Relaxed structures: MgY2

Films of MgY2 with (110) faces were cut to different thicknesses. Each has the bulk's composition, and bare surfaces. The in-plane lattice was held at the bulk's, and all atoms relaxed.

The (110) surface of MgY2 (P4/mmm), 5.2 Å film, relaxed in r2SCAN (VASP):
12
Lattice="12.8069 0 0 0 5.2803 0 0 0 15.5867" pbc="T T F"
Mg 1.951 0 6.321
Mg 10.856 0 6.321
Y 6.403 0 6.677
Y 0 2.64 6.741
Y 3.896 2.64 6.677
Y 8.911 2.64 6.677
Y 0 0 8.846
Y 3.896 0 8.91
Y 8.911 0 8.91
Y 6.403 2.64 8.91
Mg 1.951 2.64 9.265
Mg 10.856 2.64 9.265

The (110) surface of MgY2 (P4/mmm), 5.2 Å film, relaxed in PBEsol (Quantum ESPRESSO):
12
Lattice="12.5737 0 0 0 5.1745 0 0 0 15.5867" pbc="T T F"
Mg 1.918 0 6.282
Mg 10.656 0 6.282
Y 6.287 0 6.666
Y 3.825 2.587 6.714
Y 8.749 2.587 6.714
Y 0 2.587 6.788
Y 0 0 8.798
Y 3.825 0 8.873
Y 8.749 0 8.873
Y 6.287 2.587 8.92
Mg 1.918 2.587 9.304
Mg 10.656 2.587 9.304

The (110) surface of MgY2 (P4/mmm), 7.8 Å film, relaxed in r2SCAN (VASP):
18
Lattice="12.8069 0 0 0 5.2803 0 0 0 18.1733" pbc="T T F"
Y 0 2.64 6.43
Mg 1.922 0 6.466
Mg 10.885 0 6.466
Y 3.869 2.64 6.614
Y 8.938 2.64 6.614
Y 6.403 0 6.806
Y 0 0 9.087
Y 3.901 0 9.087
Y 8.906 0 9.087
Mg 1.834 2.64 9.087
Y 6.403 2.64 9.087
Mg 10.973 2.64 9.087
Y 6.403 0 11.368
Y 3.869 2.64 11.559
Y 8.938 2.64 11.559
Mg 1.922 0 11.707
Mg 10.885 0 11.707
Y 0 2.64 11.744

The (110) surface of MgY2 (P4/mmm), 7.8 Å film, relaxed in PBEsol (Quantum ESPRESSO):
18
Lattice="12.5737 0 0 0 5.1745 0 0 0 18.1733" pbc="T T F"
Mg 1.922 0 6.502
Mg 10.652 0 6.502
Y 0 2.587 6.501
Y 3.847 2.587 6.651
Y 8.727 2.587 6.651
Y 6.287 0 6.789
Y 0 0 9.087
Y 3.891 0 9.087
Y 8.683 0 9.087
Mg 1.852 2.587 9.087
Y 6.287 2.587 9.087
Mg 10.722 2.587 9.087
Y 6.287 0 11.384
Y 3.847 2.587 11.523
Y 8.727 2.587 11.523
Mg 1.922 0 11.671
Mg 10.652 0 11.671
Y 0 2.587 11.672

The (110) surface of MgY2 (P4/mmm), 10.3 Å film, relaxed in r2SCAN (VASP):
24
Lattice="12.8069 0 0 0 5.2803 0 0 0 20.76" pbc="T T F"
Mg 1.992 0 6.393
Mg 10.815 0 6.393
Y 0 2.64 6.473
Y 3.932 2.64 6.633
Y 8.875 2.64 6.633
Y 6.403 0 6.743
Y 0 0 8.93
Y 6.403 2.64 9.022
Y 3.905 0 9.063
Y 8.902 0 9.063
Mg 1.863 2.64 9.116
Mg 10.944 2.64 9.116
Mg 1.863 0 11.644
Mg 10.944 0 11.644
Y 6.403 0 11.738
Y 3.905 2.64 11.697
Y 8.902 2.64 11.697
Y 0 2.64 11.83
Y 6.403 2.64 14.017
Y 3.932 0 14.127
Y 8.875 0 14.127
Y 0 0 14.287
Mg 1.992 2.64 14.367
Mg 10.815 2.64 14.367

The (110) surface of MgY2 (P4/mmm), 10.3 Å film, relaxed in PBEsol (Quantum ESPRESSO):
24
Lattice="12.5737 0 0 0 5.1745 0 0 0 20.76" pbc="T T F"
Mg 1.979 0 6.421
Mg 10.595 0 6.421
Y 0 2.587 6.548
Y 3.89 2.587 6.7
Y 8.683 2.587 6.7
Y 6.287 0 6.765
Y 0 0 8.934
Y 3.883 0 9.081
Y 8.691 0 9.081
Y 6.287 2.587 9.056
Mg 1.854 2.587 9.15
Mg 10.72 2.587 9.15
Mg 1.854 0 11.61
Mg 10.72 0 11.61
Y 6.287 0 11.704
Y 3.883 2.587 11.679
Y 8.691 2.587 11.679
Y 0 2.587 11.826
Y 6.287 2.587 13.995
Y 3.89 0 14.06
Y 8.683 0 14.06
Y 0 0 14.212
Mg 1.979 2.587 14.339
Mg 10.595 2.587 14.339
